Computed properties of Zr6ON (P312)

This crystal was modelled from Ti3O (P-31c) by replacing Ti by Zr, then replacing 50% of the O by N in an ordered pattern.

How was it computed?
We optimised the atoms and lattice with plane-wave r2SCAN in VASP, keeping the symmetry. We then ran LDA (VASP) on the result. For comparison we relaxed it with PBEsol (Quantum ESPRESSO) and the machine-learned potential MACE-MPA-0.

Computing times, on virtual CPUs of a shared Intel Xeon server
Method | k-points | One run
r2SCAN (VASP) | 7×7×3 | not given
PBEsol (Quantum ESPRESSO) | 7×7×3 | 2.2 min on 8 CPUs
LDA (VASP) | 7×7×3 | not given
MACE-MPA-0 | n/a | under 1 s on 1 CPU
One run is the wall time to compute the 16-atom cell from scratch, at fixed geometry with those k-points, plus any analysis of its bands, orbitals and charges, which differs between methods.

The density of states is a broadened average over interpolated bands, and can be 20% or more from the value at the Fermi level itself.

Where are the atoms?
The crystal is trigonal, P312 (No. 149), with a = 5.696 Å, c = 10.347 Å. Its sites are O 1a (0, 0, 0), 1f (2/3, 1/3, 1/2); N 1b (0, 0, 1/2), 1c (1/3, 2/3, 0); Zr 6l (0.3300, 0.0068, 0.3736), 6l (0.3270, 0.3373, 0.1264).

What is known of its stability?
At 0 K, MACE-MPA-0 finds no imaginary vibration in a supercell of 64 atoms.

What does the calculation predict?
Property | r2SCAN | PBEsol | MACE-MPA-0 | LDA
Formation energy (eV/atom) | −1.287 | −1.236 | −1.173 | n/a
Volume per atom (Å³) | 18.17 | 17.61 | 18.20 | n/a
Bulk modulus (GPa) | n/a | n/a | 131 | n/a
Density of states within 0.4 eV of E_F (states/eV per atom) | 0.62 | 0.73 | n/a | 0.76

It has no band gap in r2SCAN, and the states at the Fermi level are mainly Zr d.